Relaxed structures: Cs2AgInF6

In Cs2AgInF6, every Cs atom was replaced by Na, K or Rb. Each began in the structure of Cs2AgInF6, and the atoms and the lattice relaxed within its symmetry.

Cs2AgInF6 (Fm-3m), relaxed in PBEsol (VASP):
{"group": "Fm-3m", "cell": {"a": 9.012}, "sites": [["Ag", "4b", 0, 0, 0.5], ["Cs", "8c", 0.25, 0.25, 0.25], ["F", "24e", 0, 0, 0.2323], ["In", "4a", 0, 0, 0]]}

Cs2AgInF6 (Fm-3m), relaxed in r2SCAN (GPAW):
{"group": "Fm-3m", "cell": {"a": 9.025}, "sites": [["Ag", "4b", 0, 0, 0.5], ["Cs", "8c", 0.25, 0.25, 0.25], ["F", "24e", 0, 0, 0.2307], ["In", "4a", 0, 0, 0]]}

Na2AgInF6 (Fm-3m), unstable to distortion according to a learned potential, relaxed in PBEsol (VASP):
{"group": "Fm-3m", "cell": {"a": 8.771}, "sites": [["Ag", "4b", 0, 0, 0.5], ["F", "24e", 0, 0, 0.236], ["In", "4a", 0, 0, 0], ["Na", "8c", 0.25, 0.25, 0.25]]}

Na2AgInF6 (Fm-3m), unstable to distortion according to a learned potential, relaxed in r2SCAN (GPAW):
{"group": "Fm-3m", "cell": {"a": 8.757}, "sites": [["Ag", "4b", 0, 0, 0.5], ["F", "24e", 0, 0, 0.2347], ["In", "4a", 0, 0, 0], ["Na", "8c", 0.25, 0.25, 0.25]]}

K2AgInF6 (Fm-3m), unstable to distortion according to a learned potential, relaxed in PBEsol (VASP):
{"group": "Fm-3m", "cell": {"a": 8.84}, "sites": [["Ag", "4b", 0, 0, 0.5], ["F", "24e", 0, 0, 0.235], ["In", "4a", 0, 0, 0], ["K", "8c", 0.25, 0.25, 0.25]]}

K2AgInF6 (Fm-3m), unstable to distortion according to a learned potential, relaxed in r2SCAN (GPAW):
{"group": "Fm-3m", "cell": {"a": 8.819}, "sites": [["Ag", "4b", 0, 0, 0.5], ["F", "24e", 0, 0, 0.2338], ["In", "4a", 0, 0, 0], ["K", "8c", 0.25, 0.25, 0.25]]}

Rb2AgInF6 (Fm-3m), unstable to distortion according to a learned potential, relaxed in PBEsol (VASP):
{"group": "Fm-3m", "cell": {"a": 8.899}, "sites": [["Ag", "4b", 0, 0, 0.5], ["F", "24e", 0, 0, 0.2341], ["In", "4a", 0, 0, 0], ["Rb", "8c", 0.25, 0.25, 0.25]]}

Rb2AgInF6 (Fm-3m), unstable to distortion according to a learned potential, relaxed in r2SCAN (GPAW):
{"group": "Fm-3m", "cell": {"a": 8.885}, "sites": [["Ag", "4b", 0, 0, 0.5], ["F", "24e", 0, 0, 0.2329], ["In", "4a", 0, 0, 0], ["Rb", "8c", 0.25, 0.25, 0.25]]}

Rb2AgInF6 (Fm-3m), held on the lattice of Cs2AgInF6, relaxed in PBEsol (VASP):
{"group": "Fm-3m", "cell": {"a": 9.012}, "sites": [["Ag", "4b", 0, 0, 0.5], ["F", "24e", 0, 0, 0.2325], ["In", "4a", 0, 0, 0], ["Rb", "8c", 0.25, 0.25, 0.25]]}

Rb2AgInF6 (Fm-3m), held on the lattice of Cs2AgInF6, relaxed in r2SCAN (GPAW):
{"group": "Fm-3m", "cell": {"a": 9.025}, "sites": [["Ag", "4b", 0, 0, 0.5], ["F", "24e", 0, 0, 0.231], ["In", "4a", 0, 0, 0], ["Rb", "8c", 0.25, 0.25, 0.25]]}
